Relaxed structures: Au9Ag2Sn

One point defect at a time was put into Au9Ag2Sn: Ag vacancy; Sn-on-Au antisite (site 3 of 4); C interstitial. The perfect cell has 24 atoms. Its lattice was held, and the atoms relaxed.

Au9Ag2Sn (P4/mmm), relaxed in r2SCAN:
{"group": "P4/mmm", "cell": {"a": 4.152, "c": 12.507}, "sites": [["Ag", "2g", 0, 0, 0.3379], ["Au", "1c", 0.5, 0.5, 0], ["Au", "2e", 0, 0.5, 0.5], ["Au", "2h", 0.5, 0.5, 0.3377], ["Au", "4i", 0, 0.5, 0.174], ["Sn", "1a", 0, 0, 0]]}

Au9Ag2Sn (P4/mmm), relaxed in PBEsol:
{"group": "P4/mmm", "cell": {"a": 4.118, "c": 12.323}, "sites": [["Ag", "2g", 0, 0, 0.3379], ["Au", "1c", 0.5, 0.5, 0], ["Au", "2e", 0, 0.5, 0.5], ["Au", "2h", 0.5, 0.5, 0.3376], ["Au", "4i", 0, 0.5, 0.1738], ["Sn", "1a", 0, 0, 0]]}

Au9Ag2Sn (P4/mmm), relaxed in r2SCAN+SOC:
{"group": "P4/mmm", "cell": {"a": 4.144, "c": 12.444}, "sites": [["Ag", "2g", 0, 0, 0.3377], ["Au", "1c", 0.5, 0.5, 0], ["Au", "2e", 0, 0.5, 0.5], ["Au", "2h", 0.5, 0.5, 0.3375], ["Au", "4i", 0, 0.5, 0.1737], ["Sn", "1a", 0, 0, 0]]}

A neutral Ag vacancy in Au9Ag2Sn (P4/mmm), 24-atom cell, relaxed in r2SCAN:
{"group": "I4mm", "cell": {"a": 5.872, "c": 25.014}, "sites": [["Ag", "2a", 0, 0, 0.331], ["Ag", "2a", 0, 0, 0.669], ["Ag", "2a", 0, 0, 0.8296], ["Au", "4b", 0, 0.5, 0.0016], ["Au", "4b", 0, 0.5, 0.169], ["Au", "4b", 0, 0.5, 0.3292], ["Au", "8c", 0.2451, 0.2451, 0.2477], ["Au", "8c", 0.2456, 0.2456, 0.0897], ["Au", "8c", 0.2491, 0.2491, 0.9127], ["Sn", "2a", 0, 0, 0.0017], ["Sn", "2a", 0, 0, 0.5001]]}

A neutral Ag vacancy in Au9Ag2Sn (P4/mmm), 24-atom cell, relaxed in PBEsol:
{"group": "I4mm", "cell": {"a": 5.824, "c": 24.645}, "sites": [["Ag", "2a", 0, 0, 0.3308], ["Ag", "2a", 0, 0, 0.6692], ["Ag", "2a", 0, 0, 0.8295], ["Au", "4b", 0, 0.5, 0.0014], ["Au", "4b", 0, 0.5, 0.169], ["Au", "4b", 0, 0.5, 0.3295], ["Au", "8c", 0.2454, 0.2454, 0.2478], ["Au", "8c", 0.2458, 0.2458, 0.0893], ["Au", "8c", 0.2493, 0.2493, 0.9128], ["Sn", "2a", 0, 0, 0.0012], ["Sn", "2a", 0, 0, 0.5007]]}

A neutral Ag vacancy in Au9Ag2Sn (P4/mmm), 24-atom cell, relaxed in r2SCAN+SOC:
{"group": "I4mm", "cell": {"a": 5.86, "c": 24.889}, "sites": [["Ag", "2a", 0, 0, 0.3311], ["Ag", "2a", 0, 0, 0.669], ["Ag", "2a", 0, 0, 0.8294], ["Au", "4b", 0, 0.5, 0.0017], ["Au", "4b", 0, 0.5, 0.1689], ["Au", "4b", 0, 0.5, 0.3293], ["Au", "8c", 0.2447, 0.2447, 0.2476], ["Au", "8c", 0.2452, 0.2452, 0.0896], ["Au", "8c", 0.249, 0.249, 0.9129], ["Sn", "2a", 0, 0, 0.0014], ["Sn", "2a", 0, 0, 0.5003]]}

A neutral Sn-on-Au antisite (site 3 of 4) in Au9Ag2Sn (P4/mmm), 24-atom cell, relaxed in r2SCAN:
{"group": "I4mm", "cell": {"a": 5.872, "c": 25.014}, "sites": [["Ag", "4b", 0, 0.5, 0.1687], ["Ag", "4b", 0, 0.5, 0.3314], ["Au", "2a", 0, 0, 0.3325], ["Au", "2a", 0, 0, 0.4985], ["Au", "2a", 0, 0, 0.6686], ["Au", "2a", 0, 0, 0.833], ["Au", "2a", 0, 0, 0.9996], ["Au", "8c", 0.2482, 0.2482, 0.5858], ["Au", "8c", 0.2483, 0.2483, 0.751], ["Au", "8c", 0.2497, 0.2497, 0.9133], ["Sn", "2a", 0, 0, 0.1685], ["Sn", "4b", 0, 0.5, 0.4993]]}

A neutral Sn-on-Au antisite (site 3 of 4) in Au9Ag2Sn (P4/mmm), 24-atom cell, relaxed in PBEsol:
{"group": "I4mm", "cell": {"a": 5.824, "c": 24.645}, "sites": [["Ag", "4b", 0, 0.5, 0.1687], ["Ag", "4b", 0, 0.5, 0.3313], ["Au", "2a", 0, 0, 0.3324], ["Au", "2a", 0, 0, 0.498], ["Au", "2a", 0, 0, 0.6687], ["Au", "2a", 0, 0, 0.8332], ["Au", "2a", 0, 0, 0.9999], ["Au", "8c", 0.248, 0.248, 0.5856], ["Au", "8c", 0.2481, 0.2481, 0.7511], ["Au", "8c", 0.2496, 0.2496, 0.9133], ["Sn", "2a", 0, 0, 0.1688], ["Sn", "4b", 0, 0.5, 0.4993]]}

A neutral Sn-on-Au antisite (site 3 of 4) in Au9Ag2Sn (P4/mmm), 24-atom cell, relaxed in r2SCAN+SOC:
{"group": "I4mm", "cell": {"a": 5.86, "c": 24.889}, "sites": [["Ag", "4b", 0, 0.5, 0.1686], ["Ag", "4b", 0, 0.5, 0.3315], ["Au", "2a", 0, 0, 0.3326], ["Au", "2a", 0, 0, 0.4979], ["Au", "2a", 0, 0, 0.6687], ["Au", "2a", 0, 0, 0.8331], ["Au", "2a", 0, 0, 0.9998], ["Au", "8c", 0.2479, 0.2479, 0.5855], ["Au", "8c", 0.2481, 0.2481, 0.7511], ["Au", "8c", 0.2495, 0.2495, 0.9134], ["Sn", "2a", 0, 0, 0.1687], ["Sn", "4b", 0, 0.5, 0.4994]]}

A neutral C interstitial in Au9Ag2Sn (P4/mmm), 24-atom cell, relaxed in r2SCAN:
{"group": "I4mm", "cell": {"a": 5.872, "c": 25.014}, "sites": [["Ag", "2a", 0, 0, 0.1641], ["Ag", "2a", 0, 0, 0.3206], ["Ag", "2a", 0, 0, 0.6615], ["Ag", "2a", 0, 0, 0.822], ["Au", "4b", 0, 0.5, 0.1623], ["Au", "4b", 0, 0.5, 0.3216], ["Au", "4b", 0, 0.5, 0.4907], ["Au", "8c", 0.2436, 0.2436, 0.4022], ["Au", "8c", 0.2436, 0.2436, 0.5802], ["Au", "8c", 0.2486, 0.2486, 0.7419], ["C", "2a", 0, 0, 0.0584], ["Sn", "2a", 0, 0, 0.4916], ["Sn", "2a", 0, 0, 0.9727]]}

A neutral C interstitial in Au9Ag2Sn (P4/mmm), 24-atom cell, relaxed in PBEsol:
{"group": "I4mm", "cell": {"a": 5.824, "c": 24.645}, "sites": [["Ag", "2a", 0, 0, 0.1634], ["Ag", "2a", 0, 0, 0.3206], ["Ag", "2a", 0, 0, 0.6618], ["Ag", "2a", 0, 0, 0.8217], ["Au", "4b", 0, 0.5, 0.162], ["Au", "4b", 0, 0.5, 0.3214], ["Au", "4b", 0, 0.5, 0.4913], ["Au", "8c", 0.2433, 0.2433, 0.5799], ["Au", "8c", 0.2442, 0.2442, 0.4022], ["Au", "8c", 0.2491, 0.2491, 0.7418], ["C", "2a", 0, 0, 0.0602], ["Sn", "2a", 0, 0, 0.4907], ["Sn", "2a", 0, 0, 0.9736]]}

A neutral C interstitial in Au9Ag2Sn (P4/mmm), 24-atom cell, relaxed in r2SCAN+SOC:
{"group": "I4mm", "cell": {"a": 5.86, "c": 24.889}, "sites": [["Ag", "2a", 0, 0, 0.1642], ["Ag", "2a", 0, 0, 0.3205], ["Ag", "2a", 0, 0, 0.6615], ["Ag", "2a", 0, 0, 0.8221], ["Au", "4b", 0, 0.5, 0.1623], ["Au", "4b", 0, 0.5, 0.3216], ["Au", "4b", 0, 0.5, 0.4906], ["Au", "8c", 0.2433, 0.2433, 0.4022], ["Au", "8c", 0.2437, 0.2437, 0.5801], ["Au", "8c", 0.2485, 0.2485, 0.7419], ["C", "2a", 0, 0, 0.0585], ["Sn", "2a", 0, 0, 0.4917], ["Sn", "2a", 0, 0, 0.9726]]}
